Cubic Ni2O3 from first principles

Ni2O3 was built from Mn2O3 (Pbca) by replacing Mn by Ni.

Structure relaxed by r2SCAN in our DFT code. Also run on that structure: PBEsol+SOC (VASP). Relaxed separately: PBEsol (our DFT code) and the machine-learned potential SevenNet-0.

Computing times, on virtual CPUs of a shared AMD EPYC server
Method | k-points | One run
r2SCAN (our DFT code) | 5×5×5 | 2.7 min on 2 CPUs
PBEsol (our DFT code) | 5×5×5 | 1.7 min on 2 CPUs
PBEsol+SOC (VASP) | 5×5×5 | not given
LAK (VASP) | 5×5×5 | not given
OFR2 (VASP) | 5×5×5 | not given
HSE06 (our DFT code) | 3×3×3 | 93 s on 12 CPUs
HISS (our DFT code) | 5×5×5 | 4.7 min on 16 CPUs
SevenNet-0 | n/a | under 1 s on 1 CPU
PBEsol+DMFT (w2dynamics) | 6×6×6 | not given
One run is the wall time to compute the 40-atom cell from scratch, at fixed geometry with those k-points, plus any analysis of its bands, orbitals and charges, which differs between methods. DMFT's k-points and times are for primitive cells, which can have fewer atoms, and one run covers its bands and all the iterations of its loop.

r2SCAN tends to overstate a metal's moments. The density of states is a broadened average over interpolated bands, and can be 20% or more from the value at the Fermi level itself. The spins were started parallel, and another order may lie lower. A review of the runs doubts the band gap from HSE06 (our DFT code) and HISS (our DFT code), as the run may have ended in a false, metastable or unconverged electronic or spin state.

Property | Method and value
Formation energy (eV/atom) | r2SCAN gives −1.033
Spin moment per atom (μB) | r2SCAN gives 0.40, PBEsol gives 0.06, PBEsol+SOC gives 0.00
Volume per atom (Å³) | r2SCAN gives 9.23, SevenNet-0 gives 9.95
Bulk modulus (GPa) | SevenNet-0 gives 113
Density of states within 0.4 eV of E_F (states/eV per atom) | r2SCAN gives 0.31, PBEsol gives 0.65, PBEsol+SOC gives 0.72
Highest phonon at Γ (cm⁻¹) | r2SCAN gives 651, SevenNet-0 gives 381

It has no band gap in r2SCAN, and the states at the Fermi level are mainly O p and Ni d. It has none in HISS either. In Quantum ESPRESSO, PBEsol converged to another spin state. Dynamical mean-field theory (PBEsol+DMFT in w2dynamics; U = 8.9 eV and J = 0.93 eV on Ni d; a static U of 8 eV on O p) describes the paramagnet at 600 K. Such results depend on U and J, and some true Mott insulators stay metals. The paramagnet is a metal whose quasiparticles are damped, so its mass enhancement is rough. It has a mass enhancement of 4.5 and unscreened d moments of up to 1.0 μB.

At 0 K, r2SCAN finds no imaginary vibration at the zone centre.

The crystal is cubic, Ia-3 (No. 206), with a = 9.039 Å. Its sites are O 48e (0.089, 0.366, 0.141); Ni 8a (0, 0, 0), 24d (0, 1/4, 0.286).